Relaxed structures: ZrSnPt3Se10

Biaxial strain was applied to ZrSnPt3Se10 in the (0001) plane. Positive strain is tensile. The atoms and the rest of the lattice relaxed, so that the only stress is the imposed one.

ZrSnPt3Se10 (P3m1), relaxed in rVV10:
{"group": "P3m1", "cell": {"a": 3.839, "c": 27.789}, "sites": [["Pt", "1a", 0, 0, 0.184], ["Pt", "1a", 0, 0, 0.8156], ["Pt", "1a", 0, 0, 0.9998], ["Se", "1b", "1/3", "2/3", 0.0469], ["Se", "1b", "1/3", "2/3", 0.2313], ["Se", "1b", "1/3", "2/3", 0.4464], ["Se", "1b", "1/3", "2/3", 0.6709], ["Se", "1b", "1/3", "2/3", 0.8624], ["Se", "1c", "2/3", "1/3", 0.1372], ["Se", "1c", "2/3", "1/3", 0.3315], ["Se", "1c", "2/3", "1/3", 0.5526], ["Se", "1c", "2/3", "1/3", 0.7682], ["Se", "1c", "2/3", "1/3", 0.9527], ["Sn", "1a", 0, 0, 0.6114], ["Zr", "1a", 0, 0, 0.3893]]}

ZrSnPt3Se10 (P3m1), relaxed in HSE06+D3(BJ):
{"group": "P3m1", "cell": {"a": 3.721, "c": 26.416}, "sites": [["Pt", "1a", 0, 0, 0.0002], ["Pt", "1a", 0, 0, 0.1805], ["Pt", "1a", 0, 0, 0.8197], ["Se", "1b", "1/3", "2/3", 0.048], ["Se", "1b", "1/3", "2/3", 0.2287], ["Se", "1b", "1/3", "2/3", 0.4468], ["Se", "1b", "1/3", "2/3", 0.6726], ["Se", "1b", "1/3", "2/3", 0.8672], ["Se", "1c", "2/3", "1/3", 0.1331], ["Se", "1c", "2/3", "1/3", 0.327], ["Se", "1c", "2/3", "1/3", 0.5526], ["Se", "1c", "2/3", "1/3", 0.7715], ["Se", "1c", "2/3", "1/3", 0.9525], ["Sn", "1a", 0, 0, 0.6124], ["Zr", "1a", 0, 0, 0.3871]]}

ZrSnPt3Se10 (P3m1), -0.8% biaxial strain in the (0001) plane, relaxed in r2SCAN+D3(BJ):
{"group": "P3m1", "cell": {"a": 3.725, "c": 28.342}, "sites": [["Pt", "1a", 0, 0, 0.0007], ["Pt", "1a", 0, 0, 0.1842], ["Pt", "1a", 0, 0, 0.8169], ["Se", "1b", "1/3", "2/3", 0.0464], ["Se", "1b", "1/3", "2/3", 0.2302], ["Se", "1b", "1/3", "2/3", 0.445], ["Se", "1b", "1/3", "2/3", 0.6663], ["Se", "1b", "1/3", "2/3", 0.8624], ["Se", "1c", "2/3", "1/3", 0.1387], ["Se", "1c", "2/3", "1/3", 0.3323], ["Se", "1c", "2/3", "1/3", 0.5529], ["Se", "1c", "2/3", "1/3", 0.7708], ["Se", "1c", "2/3", "1/3", 0.9549], ["Sn", "1a", 0, 0, 0.6094], ["Zr", "1a", 0, 0, 0.3888]]}

ZrSnPt3Se10 (P3m1), -0.8% biaxial strain in the (0001) plane, relaxed in rVV10:
{"group": "P3m1", "cell": {"a": 3.809, "c": 28.067}, "sites": [["Pt", "1a", 0, 0, 0.1848], ["Pt", "1a", 0, 0, 0.8152], ["Pt", "1a", 0, 0, 0], ["Se", "1b", "1/3", "2/3", 0.0472], ["Se", "1b", "1/3", "2/3", 0.2321], ["Se", "1b", "1/3", "2/3", 0.4466], ["Se", "1b", "1/3", "2/3", 0.6698], ["Se", "1b", "1/3", "2/3", 0.8621], ["Se", "1c", "2/3", "1/3", 0.1378], ["Se", "1c", "2/3", "1/3", 0.3319], ["Se", "1c", "2/3", "1/3", 0.5521], ["Se", "1c", "2/3", "1/3", 0.7677], ["Se", "1c", "2/3", "1/3", 0.9528], ["Sn", "1a", 0, 0, 0.6105], ["Zr", "1a", 0, 0, 0.3896]]}

ZrSnPt3Se10 (P3m1), -0.8% biaxial strain in the (0001) plane, relaxed in HSE06+D3(BJ):
{"group": "P3m1", "cell": {"a": 3.691, "c": 26.657}, "sites": [["Pt", "1a", 0, 0, 0.0005], ["Pt", "1a", 0, 0, 0.1813], ["Pt", "1a", 0, 0, 0.8195], ["Se", "1b", "1/3", "2/3", 0.0484], ["Se", "1b", "1/3", "2/3", 0.2296], ["Se", "1b", "1/3", "2/3", 0.447], ["Se", "1b", "1/3", "2/3", 0.6716], ["Se", "1b", "1/3", "2/3", 0.8671], ["Se", "1c", "2/3", "1/3", 0.1337], ["Se", "1c", "2/3", "1/3", 0.3272], ["Se", "1c", "2/3", "1/3", 0.5519], ["Se", "1c", "2/3", "1/3", 0.771], ["Se", "1c", "2/3", "1/3", 0.9526], ["Sn", "1a", 0, 0, 0.6114], ["Zr", "1a", 0, 0, 0.3873]]}

ZrSnPt3Se10 (P3m1), +0.8% biaxial strain in the (0001) plane, relaxed in r2SCAN+D3(BJ):
{"group": "P3m1", "cell": {"a": 3.785, "c": 27.728}, "sites": [["Pt", "1a", 0, 0, 0.0002], ["Pt", "1a", 0, 0, 0.1819], ["Pt", "1a", 0, 0, 0.8183], ["Se", "1b", "1/3", "2/3", 0.0458], ["Se", "1b", "1/3", "2/3", 0.2278], ["Se", "1b", "1/3", "2/3", 0.4446], ["Se", "1b", "1/3", "2/3", 0.669], ["Se", "1b", "1/3", "2/3", 0.8637], ["Se", "1c", "2/3", "1/3", 0.1366], ["Se", "1c", "2/3", "1/3", 0.3313], ["Se", "1c", "2/3", "1/3", 0.5544], ["Se", "1c", "2/3", "1/3", 0.7724], ["Se", "1c", "2/3", "1/3", 0.9546], ["Sn", "1a", 0, 0, 0.6115], ["Zr", "1a", 0, 0, 0.3881]]}

ZrSnPt3Se10 (P3m1), +0.8% biaxial strain in the (0001) plane, relaxed in rVV10:
{"group": "P3m1", "cell": {"a": 3.87, "c": 27.522}, "sites": [["Pt", "1a", 0, 0, 0.1834], ["Pt", "1a", 0, 0, 0.8157], ["Pt", "1a", 0, 0, 0.9996], ["Se", "1b", "1/3", "2/3", 0.0465], ["Se", "1b", "1/3", "2/3", 0.2305], ["Se", "1b", "1/3", "2/3", 0.4462], ["Se", "1b", "1/3", "2/3", 0.672], ["Se", "1b", "1/3", "2/3", 0.8624], ["Se", "1c", "2/3", "1/3", 0.1367], ["Se", "1c", "2/3", "1/3", 0.3313], ["Se", "1c", "2/3", "1/3", 0.5533], ["Se", "1c", "2/3", "1/3", 0.7685], ["Se", "1c", "2/3", "1/3", 0.9526], ["Sn", "1a", 0, 0, 0.6122], ["Zr", "1a", 0, 0, 0.3891]]}

ZrSnPt3Se10 (P3m1), +0.8% biaxial strain in the (0001) plane, relaxed in HSE06+D3(BJ):
{"group": "P3m1", "cell": {"a": 3.751, "c": 26.176}, "sites": [["Pt", "1a", 0, 0, 0.1799], ["Pt", "1a", 0, 0, 0.8199], ["Pt", "1a", 0, 0, 0.9999], ["Se", "1b", "1/3", "2/3", 0.0475], ["Se", "1b", "1/3", "2/3", 0.2278], ["Se", "1b", "1/3", "2/3", 0.4467], ["Se", "1b", "1/3", "2/3", 0.6737], ["Se", "1b", "1/3", "2/3", 0.8672], ["Se", "1c", "2/3", "1/3", 0.1326], ["Se", "1c", "2/3", "1/3", 0.3268], ["Se", "1c", "2/3", "1/3", 0.5534], ["Se", "1c", "2/3", "1/3", 0.7719], ["Se", "1c", "2/3", "1/3", 0.9524], ["Sn", "1a", 0, 0, 0.6133], ["Zr", "1a", 0, 0, 0.387]]}

ZrSnPt3Se10 (P3m1), +1.6% biaxial strain in the (0001) plane, relaxed in r2SCAN+D3(BJ):
{"group": "P3m1", "cell": {"a": 3.815, "c": 27.437}, "sites": [["Pt", "1a", 0, 0, 0.1809], ["Pt", "1a", 0, 0, 0.8189], ["Pt", "1a", 0, 0, 0], ["Se", "1b", "1/3", "2/3", 0.0455], ["Se", "1b", "1/3", "2/3", 0.2268], ["Se", "1b", "1/3", "2/3", 0.4443], ["Se", "1b", "1/3", "2/3", 0.6702], ["Se", "1b", "1/3", "2/3", 0.8642], ["Se", "1c", "2/3", "1/3", 0.1357], ["Se", "1c", "2/3", "1/3", 0.3308], ["Se", "1c", "2/3", "1/3", 0.5551], ["Se", "1c", "2/3", "1/3", 0.773], ["Se", "1c", "2/3", "1/3", 0.9544], ["Sn", "1a", 0, 0, 0.6125], ["Zr", "1a", 0, 0, 0.3878]]}

ZrSnPt3Se10 (P3m1), +1.6% biaxial strain in the (0001) plane, relaxed in rVV10:
{"group": "P3m1", "cell": {"a": 3.901, "c": 27.263}, "sites": [["Pt", "1a", 0, 0, 0.1828], ["Pt", "1a", 0, 0, 0.8159], ["Pt", "1a", 0, 0, 0.9994], ["Se", "1b", "1/3", "2/3", 0.0462], ["Se", "1b", "1/3", "2/3", 0.2298], ["Se", "1b", "1/3", "2/3", 0.4461], ["Se", "1b", "1/3", "2/3", 0.673], ["Se", "1b", "1/3", "2/3", 0.8625], ["Se", "1c", "2/3", "1/3", 0.1362], ["Se", "1c", "2/3", "1/3", 0.3311], ["Se", "1c", "2/3", "1/3", 0.5538], ["Se", "1c", "2/3", "1/3", 0.7687], ["Se", "1c", "2/3", "1/3", 0.9525], ["Sn", "1a", 0, 0, 0.613], ["Zr", "1a", 0, 0, 0.389]]}

ZrSnPt3Se10 (P3m1), +1.6% biaxial strain in the (0001) plane, relaxed in HSE06+D3(BJ):
{"group": "P3m1", "cell": {"a": 3.781, "c": 25.942}, "sites": [["Pt", "1a", 0, 0, 0.1793], ["Pt", "1a", 0, 0, 0.8199], ["Pt", "1a", 0, 0, 0.9997], ["Se", "1b", "1/3", "2/3", 0.0471], ["Se", "1b", "1/3", "2/3", 0.2271], ["Se", "1b", "1/3", "2/3", 0.4466], ["Se", "1b", "1/3", "2/3", 0.6747], ["Se", "1b", "1/3", "2/3", 0.8671], ["Se", "1c", "2/3", "1/3", 0.1322], ["Se", "1c", "2/3", "1/3", 0.3267], ["Se", "1c", "2/3", "1/3", 0.5542], ["Se", "1c", "2/3", "1/3", 0.7721], ["Se", "1c", "2/3", "1/3", 0.9523], ["Sn", "1a", 0, 0, 0.6142], ["Zr", "1a", 0, 0, 0.3869]]}

ZrSnPt3Se10 (P3m1), +1.6% biaxial strain in the (0001) plane, other dimensions held, relaxed in r2SCAN+D3(BJ):
{"group": "P3m1", "cell": {"a": 3.815, "c": 28.017}, "sites": [["Pt", "1a", 0, 0, 0.0001], ["Pt", "1a", 0, 0, 0.181], ["Pt", "1a", 0, 0, 0.8192], ["Se", "1b", "1/3", "2/3", 0.0448], ["Se", "1b", "1/3", "2/3", 0.226], ["Se", "1b", "1/3", "2/3", 0.4431], ["Se", "1b", "1/3", "2/3", 0.6688], ["Se", "1b", "1/3", "2/3", 0.8636], ["Se", "1c", "2/3", "1/3", 0.1363], ["Se", "1c", "2/3", "1/3", 0.3318], ["Se", "1c", "2/3", "1/3", 0.5559], ["Se", "1c", "2/3", "1/3", 0.7743], ["Se", "1c", "2/3", "1/3", 0.9553], ["Sn", "1a", 0, 0, 0.6122], ["Zr", "1a", 0, 0, 0.3877]]}

ZrSnPt3Se10 (P3m1), +1.6% biaxial strain in the (0001) plane, other dimensions held, relaxed in rVV10:
{"group": "P3m1", "cell": {"a": 3.901, "c": 27.785}, "sites": [["Pt", "1a", 0, 0, 0.1824], ["Pt", "1a", 0, 0, 0.8164], ["Pt", "1a", 0, 0, 0.9994], ["Se", "1b", "1/3", "2/3", 0.0455], ["Se", "1b", "1/3", "2/3", 0.2288], ["Se", "1b", "1/3", "2/3", 0.4447], ["Se", "1b", "1/3", "2/3", 0.6722], ["Se", "1b", "1/3", "2/3", 0.8623], ["Se", "1c", "2/3", "1/3", 0.1365], ["Se", "1c", "2/3", "1/3", 0.3318], ["Se", "1c", "2/3", "1/3", 0.5549], ["Se", "1c", "2/3", "1/3", 0.77], ["Se", "1c", "2/3", "1/3", 0.9532], ["Sn", "1a", 0, 0, 0.6132], ["Zr", "1a", 0, 0, 0.3886]]}

ZrSnPt3Se10 (P3m1), +1.6% biaxial strain in the (0001) plane, other dimensions held, relaxed in HSE06+D3(BJ):
{"group": "P3m1", "cell": {"a": 3.781, "c": 26.413}, "sites": [["Pt", "1a", 0, 0, 0], ["Pt", "1a", 0, 0, 0.1787], ["Pt", "1a", 0, 0, 0.8209], ["Se", "1b", "1/3", "2/3", 0.0468], ["Se", "1b", "1/3", "2/3", 0.2258], ["Se", "1b", "1/3", "2/3", 0.4452], ["Se", "1b", "1/3", "2/3", 0.6737], ["Se", "1b", "1/3", "2/3", 0.8674], ["Se", "1c", "2/3", "1/3", 0.1323], ["Se", "1c", "2/3", "1/3", 0.3271], ["Se", "1c", "2/3", "1/3", 0.5548], ["Se", "1c", "2/3", "1/3", 0.7738], ["Se", "1c", "2/3", "1/3", 0.9532], ["Sn", "1a", 0, 0, 0.614], ["Zr", "1a", 0, 0, 0.3862]]}
